Relaxed structures: Sb2Te3

Biaxial strain was applied to Sb2Te3 in the (0001) plane. Positive strain is tensile. The atoms and the rest of the lattice relaxed, so that the only stress is the imposed one.

Sb2Te3 (R-3m), +0.5% biaxial strain in the (0001) plane, relaxed in PBE+D3(BJ) (VASP):
{"group": "R-3m", "cell": {"a": 4.296, "c": 29.668}, "sites": [["Sb", "6c", 0, 0, 0.3991], ["Te", "3a", 0, 0, 0], ["Te", "6c", 0, 0, 0.21]]}

Sb2Te3 (R-3m), +1% biaxial strain in the (0001) plane, other dimensions held, relaxed in PBE+D3(BJ) (VASP):
{"group": "R-3m", "cell": {"a": 4.317, "c": 29.818}, "sites": [["Sb", "6c", 0, 0, 0.3988], ["Te", "3a", 0, 0, 0], ["Te", "6c", 0, 0, 0.2107]]}
